Relaxed structures: Cs2MoO2S2

Biaxial strain was applied to Cs2MoO2S2 in the (001) plane. Positive strain is tensile. The atoms and the rest of the lattice relaxed, so that the only stress is the imposed one.

Cs2MoO2S2 (C2/c), relaxed in r2SCAN (our DFT code):
{"group": "C2/c", "cell": {"a": 11.977, "b": 7.731, "c": 10.219, "beta": 120.5}, "sites": [["Cs", "8f", 0.2044, 0.0569, 0.832], ["Mo", "4e", 0, 0.4216, 0.25], ["O", "8f", 0.1389, 0.4504, 0.8198], ["S", "8f", 0.0177, 0.254, 0.4364]]}

Cs2MoO2S2 (C2/c), relaxed in r2SCAN+D3(BJ) (our DFT code):
{"group": "C2/c", "cell": {"a": 11.721, "b": 7.7, "c": 9.919, "beta": 118.8}, "sites": [["Cs", "8f", 0.1997, 0.0589, 0.3347], ["Mo", "4e", 0, 0.4197, 0.75], ["O", "8f", 0.14, 0.4524, 0.3185], ["S", "8f", 0.0149, 0.2515, 0.9398]]}

Cs2MoO2S2 (C2/c), relaxed in vdW-DF (SIESTA):
{"group": "C2/c", "cell": {"a": 11.995, "b": 7.772, "c": 10.18, "beta": 118.76}, "sites": [["Cs", "8f", 0.2028, 0.0547, 0.337], ["Mo", "4e", 0, 0.4194, 0.75], ["O", "8f", 0.1399, 0.4515, 0.3184], ["S", "8f", 0.0144, 0.2492, 0.9366]]}

Cs2MoO2S2 (C2/c), -1.2% biaxial strain in the (001) plane, relaxed in r2SCAN (our DFT code):
{"group": "C2/c", "cell": {"a": 11.826, "b": 7.64, "c": 10.156, "beta": 119.17}, "sites": [["Cs", "8f", 0.2037, 0.0561, 0.3367], ["Mo", "4e", 0, 0.421, 0.75], ["O", "8f", 0.1392, 0.45, 0.3179], ["S", "8f", 0.0155, 0.2518, 0.9361]]}

Cs2MoO2S2 (C2/c), -1.2% biaxial strain in the (001) plane, relaxed in PBEsol (our DFT code):
{"group": "C2/c", "cell": {"a": 11.771, "b": 7.501, "c": 10.151, "beta": 120.05}, "sites": [["Cs", "8f", 0.207, 0.0509, 0.3357], ["Mo", "4e", 0, 0.4245, 0.75], ["O", "8f", 0.1415, 0.4443, 0.3205], ["S", "8f", 0.0165, 0.2522, 0.936]]}

Cs2MoO2S2 (C2/c), -1.2% biaxial strain in the (001) plane, relaxed in r2SCAN+D3(BJ) (our DFT code):
{"group": "C2/c", "cell": {"a": 11.587, "b": 7.607, "c": 9.87, "beta": 117.63}, "sites": [["Cs", "8f", 0.1991, 0.0585, 0.3388], ["Mo", "4e", 0, 0.4193, 0.75], ["O", "8f", 0.1404, 0.4518, 0.317], ["S", "8f", 0.0127, 0.2496, 0.9396]]}

Cs2MoO2S2 (C2/c), -1.2% biaxial strain in the (001) plane, relaxed in vdW-DF (SIESTA):
{"group": "C2/c", "cell": {"a": 11.853, "b": 7.679, "c": 10.176, "beta": 117.71}, "sites": [["Cs", "8f", 0.2029, 0.0532, 0.8412], ["Mo", "4e", 0, 0.4197, 0.25], ["O", "8f", 0.1405, 0.4501, 0.817], ["S", "8f", 0.0125, 0.2482, 0.4357]]}

Cs2MoO2S2 (C2/c), -2.4% biaxial strain in the (001) plane, relaxed in r2SCAN (our DFT code):
{"group": "C2/c", "cell": {"a": 11.686, "b": 7.547, "c": 10.12, "beta": 117.9}, "sites": [["Cs", "8f", 0.2035, 0.0548, 0.8415], ["Mo", "4e", 0, 0.4209, 0.25], ["O", "8f", 0.1395, 0.449, 0.8162], ["S", "8f", 0.0129, 0.2502, 0.4354]]}

Cs2MoO2S2 (C2/c), -2.4% biaxial strain in the (001) plane, relaxed in PBEsol (our DFT code):
{"group": "C2/c", "cell": {"a": 11.63, "b": 7.41, "c": 10.129, "beta": 118.65}, "sites": [["Cs", "8f", 0.2073, 0.0488, 0.8417], ["Mo", "4e", 0, 0.4245, 0.25], ["O", "8f", 0.1417, 0.4433, 0.8184], ["S", "8f", 0.0136, 0.2506, 0.4348]]}

Cs2MoO2S2 (C2/c), -2.4% biaxial strain in the (001) plane, relaxed in r2SCAN+D3(BJ) (our DFT code):
{"group": "C2/c", "cell": {"a": 11.45, "b": 7.515, "c": 9.847, "beta": 116.52}, "sites": [["Cs", "8f", 0.1988, 0.0573, 0.343], ["Mo", "4e", 0, 0.4193, 0.75], ["O", "8f", 0.1409, 0.4507, 0.3156], ["S", "8f", 0.0104, 0.2483, 0.939]]}

Cs2MoO2S2 (C2/c), -2.4% biaxial strain in the (001) plane, relaxed in vdW-DF (SIESTA):
{"group": "C2/c", "cell": {"a": 11.712, "b": 7.585, "c": 10.186, "beta": 116.62}, "sites": [["Cs", "8f", 0.203, 0.0509, 0.8456], ["Mo", "4e", 0, 0.4209, 0.25], ["O", "8f", 0.1411, 0.4478, 0.8157], ["S", "8f", 0.0101, 0.248, 0.4344]]}

Cs2MoO2S2 (C2/c), -3.6% biaxial strain in the (001) plane, relaxed in r2SCAN (our DFT code):
{"group": "C2/c", "cell": {"a": 11.544, "b": 7.454, "c": 10.142, "beta": 116.62}, "sites": [["Cs", "8f", 0.204, 0.0523, 0.3475], ["Mo", "4e", 0, 0.4217, 0.75], ["O", "8f", 0.1399, 0.4471, 0.3143], ["S", "8f", 0.01, 0.2496, 0.9336]]}

Cs2MoO2S2 (C2/c), -3.6% biaxial strain in the (001) plane, relaxed in PBEsol (our DFT code):
{"group": "C2/c", "cell": {"a": 11.49, "b": 7.319, "c": 10.109, "beta": 117.05}, "sites": [["Cs", "8f", 0.2076, 0.0467, 0.3483], ["Mo", "4e", 0, 0.4246, 0.75], ["O", "8f", 0.1418, 0.4422, 0.3162], ["S", "8f", 0.0098, 0.249, 0.9332]]}

Cs2MoO2S2 (C2/c), -3.6% biaxial strain in the (001) plane, relaxed in r2SCAN+D3(BJ) (our DFT code):
{"group": "C2/c", "cell": {"a": 11.313, "b": 7.422, "c": 9.846, "beta": 115.36}, "sites": [["Cs", "8f", 0.1988, 0.0556, 0.8476], ["Mo", "4e", 0, 0.4196, 0.25], ["O", "8f", 0.1415, 0.4493, 0.8144], ["S", "8f", 0.0075, 0.2475, 0.4378]]}

Cs2MoO2S2 (C2/c), -3.6% biaxial strain in the (001) plane, relaxed in vdW-DF (SIESTA):
{"group": "C2/c", "cell": {"a": 11.572, "b": 7.492, "c": 10.197, "beta": 115.33}, "sites": [["Cs", "8f", 0.2034, 0.0488, 0.8507], ["Mo", "4e", 0, 0.4212, 0.25], ["O", "8f", 0.1415, 0.4465, 0.8143], ["S", "8f", 0.0067, 0.2471, 0.4328]]}

Cs2MoO2S2 (C2/c), -3.6% biaxial strain in the (001) plane, other dimensions held, relaxed in r2SCAN (our DFT code):
{"group": "C2/c", "cell": {"a": 11.537, "b": 7.454, "c": 10.114, "beta": 119.48}, "sites": [["Cs", "8f", 0.2021, 0.0578, 0.8376], ["Mo", "4e", 0, 0.4186, 0.25], ["O", "8f", 0.143, 0.4496, 0.8183], ["S", "8f", 0.0172, 0.2476, 0.4385]]}

Cs2MoO2S2 (C2/c), -3.6% biaxial strain in the (001) plane, other dimensions held, relaxed in PBEsol (our DFT code):
{"group": "C2/c", "cell": {"a": 11.485, "b": 7.319, "c": 10.104, "beta": 120.4}, "sites": [["Cs", "8f", 0.205, 0.0537, 0.3363], ["Mo", "4e", 0, 0.4206, 0.75], ["O", "8f", 0.1454, 0.4454, 0.3209], ["S", "8f", 0.0185, 0.2467, 0.9387]]}

Cs2MoO2S2 (C2/c), -3.6% biaxial strain in the (001) plane, other dimensions held, relaxed in r2SCAN+D3(BJ) (our DFT code):
{"group": "C2/c", "cell": {"a": 11.3, "b": 7.422, "c": 9.837, "beta": 117.87}, "sites": [["Cs", "8f", 0.1979, 0.0589, 0.8402], ["Mo", "4e", 0, 0.4179, 0.25], ["O", "8f", 0.1442, 0.4505, 0.8173], ["S", "8f", 0.0141, 0.2468, 0.4418]]}

Cs2MoO2S2 (C2/c), -3.6% biaxial strain in the (001) plane, other dimensions held, relaxed in vdW-DF (SIESTA):
{"group": "C2/c", "cell": {"a": 11.562, "b": 7.492, "c": 10.091, "beta": 117.83}, "sites": [["Cs", "8f", 0.2012, 0.0539, 0.3419], ["Mo", "4e", 0, 0.4187, 0.75], ["O", "8f", 0.1442, 0.4487, 0.3176], ["S", "8f", 0.0137, 0.2458, 0.9386]]}
